Monoclinic RbCoFeF6 from first principles

The starting structure is that of CsZnFeF6 (Imma), with Zn replaced by Co, and Cs replaced by Rb.

Method
VASP relaxed the atoms and the lattice in PBE+U, with PBE PAW potentials (F, Fe_pv, Co, Rb_sv), a 520 eV cutoff, Gaussian smearing of 0.05 eV, U = 5.3 eV on Fe d, U = 3.32 eV on Co d and 4×4×4 k-points along the computed cell's own vectors. r2SCAN was run once at that geometry, with no U, from the same starting spins. The spins are collinear and spin–orbit coupling is left out, so no moment has an orbital part. An atom's moment is the part within a sphere round it, so the atoms' moments needn't add up to the cell's. In a test, such moments on V to Ni lay typically 0.2 to 0.4 μB from measured ordered moments. In a test, a search of spin orders like the one below ended with antiparallel spins for three in four known antiferromagnets, and with parallel ones for seven in eight ferromagnets.

Computing times, on virtual CPUs of a shared Intel Xeon server
Method | k-points | Work | Runs | Total CPU time
PBE+U (VASP) | 4×4×4 | 1 cell of 18 atoms, relaxed | 22 | 29 h
r2SCAN (VASP) | 4×4×4 | 1 cell of 18 atoms, fixed geometry | 1 | 3 h
A total includes any relaxation, mostly from another method's geometry, and further runs for band edges, spin states, other properties or references, whose cells and meshes can differ.

The relaxed crystal lies within 0.1 Å of the higher symmetry Imma. In a test of crystals so near a higher symmetry, about one in twenty had stopped over 1 meV per atom short of its minimum. The PBE+U formation energy is against the pure elements, each relaxed by the same method but with no U on Fe or Co. It includes the fitted corrections of Wang et al. (2021) that the Materials Project uses: −0.462 eV for each F, −2.256 eV for each Fe and −1.638 eV for each Co. In a test on known compounds, such values lay typically 0.05 eV per atom from measured enthalpies, and over 0.18 in one case of ten. It doesn't show whether the crystal is stable against other compounds.

Structure
The crystal is monoclinic, C2/m (No. 12), with a = 12.970 Å, b = 7.329 Å, c = 7.494 Å, β = 125.3°. These and the sites are of the conventional cell, and the computed one has 18 atoms.

Element | Site | Position | Spin moment in PBE+U (μB) | Spin moment in r2SCAN (μB)
F | 4i | 0.0606, 0, 0.8105 | 0.00 | 0.00
F | 4i | 0.3267, 0, 0.5730 | 0.06 | 0.08
F | 8j | 0.1219, 0.1906, 0.1715 | −0.06 | −0.07
F | 8j | 0.1222, 0.1914, 0.5750 | 0.10 | 0.13
Fe | 2c | 0, 0, 1/2 | 4.42 | 4.25
Fe | 2a | 0, 0, 0 | −4.40 | −4.24
Co | 4f | 1/4, 1/4, 1/2 | 2.80 | 2.78
Rb | 4i | 0.3946, 0, 0.1489 | 0.00 | 0.00

Results
Property | Method and value
Net spin moment of the 18-atom cell | PBE+U gives 6.00 μB, r2SCAN gives 5.99 μB
Formation energy | PBE+U gives −2.695 eV/atom
Volume | PBE+U gives 16.15 Å³ per atom

In PBE+U the state given has antiparallel spins that don't cancel, and a gap at the computed k-points. Its spins started with sizes of 5 μB on Fe and 4 μB on Co. The crystal was first relaxed from a start with parallel spins, and two other patterns of signs were then tried at that geometry. The lower lay 32 meV per atom of Co or Fe below the first state, so it was relaxed in its turn and is the one given. The first had parallel spins, with a net moment of 16.00 μB for this cell. An order that wasn't tried may lie lower. The same was done from low starting moments on Co, which ended 128 meV per atom higher, with up to 1.0 μB on Co. The relaxation kept the symmetry of the atoms and their starting spins. Any distortions of under 0.02 Å were then averaged out. The crystal started in the space group Imma and ended in C2/m. That change may belong to this one state at 0 K, and need not be seen in a sample.